Relaxed structures: Pt2Si

In Pt2Si, one Pt atom in 18 (11-fold site) was replaced by Nb, Ru or Ta. All runs used one cell of 27 atoms, in which the atoms and the lattice relaxed.

Nb substituting for Pt (11-fold site) in Pt2Si (P31m), 1 in 18, relaxed in PBEsol:
27
Lattice="6.5665 0 3.6455 -3.281 5.4652 3.6415 -3.281 -5.4652 3.6415" pbc="T T T"
Si 0.016 0 0.014
Pt -0.995 -2.406 3.623
Si 0.043 0 3.633
Pt -0.995 2.406 3.623
Pt 2.535 0 3.712
Pt -1.813 0 5.221
Si -3.32 -1.841 5.256
Si -3.32 1.841 5.256
Pt -2.371 -4.02 5.444
Pt -2.371 4.02 5.444
Si 3.246 -1.812 5.462
Pt 0.902 -1.488 5.479
Pt 0.902 1.488 5.479
Si 3.246 1.812 5.462
Pt 4.756 0 5.63
Si -0.04 -3.621 5.683
Si -0.04 3.621 5.683
Nb -3.811 0 7.228
Pt 2.011 -3.384 7.339
Pt -1.351 -2.012 7.254
Si -0.074 0 7.261
Pt 2.471 0 7.292
Pt -1.351 2.012 7.254
Pt 2.011 3.384 7.339
Pt 0.82 -1.475 9.108
Pt 0.82 1.475 9.108
Pt -1.863 0 9.176

Nb substituting for Pt (11-fold site) in Pt2Si (P31m), 1 in 18, relaxed in r2SCAN:
27
Lattice="6.6196 0 3.6879 -3.3065 5.4465 3.6819 -3.3065 -5.4465 3.6819" pbc="T T T"
Si 0.003 0 0.019
Pt -0.957 -2.414 3.674
Si 0.023 0 3.669
Pt 2.528 0 3.736
Pt -0.957 2.414 3.674
Si -3.371 -1.827 5.335
Pt -1.842 0 5.289
Si -3.371 1.827 5.335
Pt -2.398 -3.997 5.496
Si 3.256 -1.797 5.461
Pt 0.916 -1.481 5.545
Pt 0.916 1.481 5.545
Si 3.256 1.797 5.461
Pt -2.398 3.997 5.496
Si -0.052 -3.608 5.728
Pt 4.77 0 5.702
Si -0.052 3.608 5.728
Pt -1.294 -2.02 7.336
Nb -3.837 0 7.313
Pt -1.294 2.02 7.336
Pt 2.034 -3.373 7.432
Si -0.047 0 7.36
Pt 2.485 0 7.396
Pt 2.034 3.373 7.432
Pt 0.821 -1.48 9.239
Pt 0.821 1.48 9.239
Pt -1.897 0 9.274

Ru substituting for Pt (11-fold site) in Pt2Si (P31m), 1 in 18, relaxed in PBEsol:
27
Lattice="6.8242 0 3.6323 -3.4128 5.2504 3.6336 -3.4128 -5.2504 3.6336" pbc="T T T"
Pt -1.145 -2.239 3.648
Si -0.067 0 3.642
Pt -1.145 2.239 3.648
Pt 2.626 0 3.651
Si -0.118 -3.61 5.43
Si 3.299 -1.685 5.416
Pt 0.884 -1.468 5.445
Pt -1.867 0 5.378
Pt 0.884 1.468 5.445
Si 3.299 1.685 5.416
Si -0.118 3.61 5.43
Pt -2.548 -3.804 5.494
Si -3.521 -1.649 5.503
Pt 4.949 0 5.472
Si -3.521 1.649 5.503
Pt -2.548 3.804 5.494
Si -0.044 0 7.248
Pt 2.631 0 7.24
Pt 2.316 -3.097 7.269
Pt -1.163 -2.12 7.255
Si -6.756 0 7.271
Ru -4.225 0 7.267
Pt -1.163 2.12 7.255
Pt 2.316 3.097 7.269
Pt 0.884 -1.446 9.045
Pt 0.884 1.446 9.045
Pt -1.869 0 9.128

Ru substituting for Pt (11-fold site) in Pt2Si (P31m), 1 in 18, relaxed in r2SCAN:
27
Lattice="6.9015 0 3.6791 -3.451 5.2136 3.6796 -3.451 -5.2136 3.6796" pbc="T T T"
Pt -1.113 -2.242 3.694
Si -0.077 0 3.684
Pt 2.638 0 3.696
Pt -1.113 2.242 3.694
Si -0.146 -3.598 5.493
Si 3.31 -1.657 5.495
Pt 0.886 -1.465 5.515
Pt -1.9 0 5.457
Pt 4.985 0 5.538
Pt 0.886 1.465 5.515
Si 3.31 1.657 5.495
Si -0.146 3.598 5.493
Pt -2.582 -3.768 5.557
Si -3.584 -1.623 5.575
Si -3.584 1.623 5.575
Pt -2.582 3.768 5.557
Pt -1.113 -2.156 7.349
Si -0.056 0 7.346
Pt 2.643 0 7.336
Pt -1.113 2.156 7.349
Pt 2.391 -3.044 7.359
Si -6.832 0 7.36
Ru -4.284 0 7.357
Pt 2.391 3.044 7.359
Pt 0.893 -1.445 9.164
Pt -1.912 0 9.237
Pt 0.893 1.445 9.164

Ta substituting for Pt (11-fold site) in Pt2Si (P31m), 1 in 18, relaxed in PBEsol:
27
Lattice="6.588 0 3.639 -3.2916 5.4585 3.6345 -3.2916 -5.4585 3.6345" pbc="T T T"
Pt -0.985 -2.409 3.616
Si 0.031 0 3.629
Pt -0.985 2.409 3.616
Pt 2.538 0 3.709
Si 6.575 0 3.651
Si -3.329 -1.845 5.238
Pt -1.835 0 5.233
Si -3.329 1.845 5.238
Pt -2.374 -4.022 5.426
Si 3.255 -1.813 5.441
Si 3.255 1.813 5.441
Pt -2.374 4.022 5.426
Pt 0.906 -1.485 5.466
Pt 0.906 1.485 5.466
Pt 4.769 0 5.615
Si -0.048 -3.607 5.693
Si -0.048 3.607 5.693
Pt -1.333 -2.017 7.246
Ta -3.832 0 7.217
Pt -1.333 2.017 7.246
Pt 2.021 -3.379 7.318
Si -0.062 0 7.252
Pt 2.484 0 7.271
Pt 2.021 3.379 7.318
Pt 0.835 -1.467 9.1
Pt -1.903 0 9.141
Pt 0.835 1.467 9.1

Ta substituting for Pt (11-fold site) in Pt2Si (P31m), 1 in 18, relaxed in r2SCAN:
27
Lattice="6.6388 0 3.6827 -3.3164 5.4403 3.6772 -3.3164 -5.4403 3.6772" pbc="T T T"
Pt -0.942 -2.427 3.668
Si 0.01 0 3.668
Pt 2.532 0 3.735
Si 6.61 0 3.699
Pt -0.942 2.427 3.668
Si -3.38 -1.831 5.32
Pt -1.869 0 5.31
Si -3.38 1.831 5.32
Pt -2.403 -4.001 5.479
Si 3.263 -1.799 5.451
Pt 0.918 -1.477 5.532
Pt 0.918 1.477 5.532
Si 3.263 1.799 5.451
Pt -2.403 4.001 5.479
Si -0.06 -3.594 5.744
Pt 4.784 0 5.688
Si -0.06 3.594 5.744
Pt -1.273 -2.028 7.332
Ta -3.866 0 7.312
Pt -1.273 2.028 7.332
Pt 2.042 -3.368 7.411
Si -0.036 0 7.352
Pt 2.5 0 7.372
Pt 2.042 3.368 7.411
Pt 0.836 -1.47 9.235
Pt -1.939 0 9.236
Pt 0.836 1.47 9.235
